Computed properties of KH2I (P21/m)

KH2I was derived from NaH2I (P21/m) by replacing Na by K.

Quantum ESPRESSO relaxed the cell in rev-vdW-DF2, with GBRV 1.5 ultrasoft PBE pseudopotentials, cutoffs of 45 Ry for the orbitals and 360 Ry for the density, and Gaussian smearing of 0.02 eV. That geometry also served for the hybrid HSE06+D3(BJ) (VASP) and the hybrid DSH (VASP).

Computing times, on virtual CPUs of a shared AMD EPYC server
Method | k-points | One run
rev-vdW-DF2 (Quantum ESPRESSO) | 5×5×2 | 3.4 min on 4 CPUs
HSE06+D3(BJ) (VASP) | 3×3×1 | not given
DSH (VASP) | 3×3×1 | not given
One run is the wall time to compute the 8-atom cell from scratch, at fixed geometry with those k-points, plus any analysis of its bands, orbitals and charges, which differs between methods. One run of DSH (VASP) leaves out the run for its permittivity.

A machine-learned potential finds that this structure, once disturbed, distorts and gains at least 8 meV per atom. The DSH k-mesh misses a band edge, which was reached by a step of 0.19 eV along the rev-vdW-DF2 bands. Spin-orbit coupling is left out of the properties listed below, though the crystal holds I. The formation energy's elemental references include the I2 molecule. DSH is the doubly screened hybrid on PBE, with full exact exchange at short range, a share 1/ε∞ at long range, and a range that follows from the valence electrons' density. By the cell's electronic permittivity in PBEsol, 1/ε∞ is 41.8%.

The crystal is monoclinic (P21/m). Its primitive cell in fractional coordinates:
a, b, c = 4.881, 4.911, 10.283 Å; α, β, γ = 90°, 96°, 90°
H 0.2382 0.1721 0.0544
H 0.7618 0.8279 0.9456
H 0.7618 0.6721 0.9456
H 0.2382 0.3279 0.0544
K 0.2158 0.25 0.3391
K 0.7842 0.75 0.6609
I 0.2886 0.25 0.6812
I 0.7114 0.75 0.3188

Property | Method and value
Band gap (eV) | rev-vdW-DF2 gives 4.33, HSE06+D3(BJ) gives 5.46, DSH gives 7.56
Formation energy (eV/atom) | rev-vdW-DF2 gives −0.841
Volume per atom (Å³) | rev-vdW-DF2 gives 30.64
Highest TO phonon at Γ (cm⁻¹) | rev-vdW-DF2 gives 4320

In rev-vdW-DF2 the gap is nearly direct; the valence edge is mainly I p. LDA in the program VASP has no result, as it relaxes the crystal to another structure. LDA in the program GPAW has no result, as it relaxes the crystal to another structure.

At 0 K, rev-vdW-DF2 finds it unstable, with imaginary vibration at the zone centre (down to 79i cm⁻¹).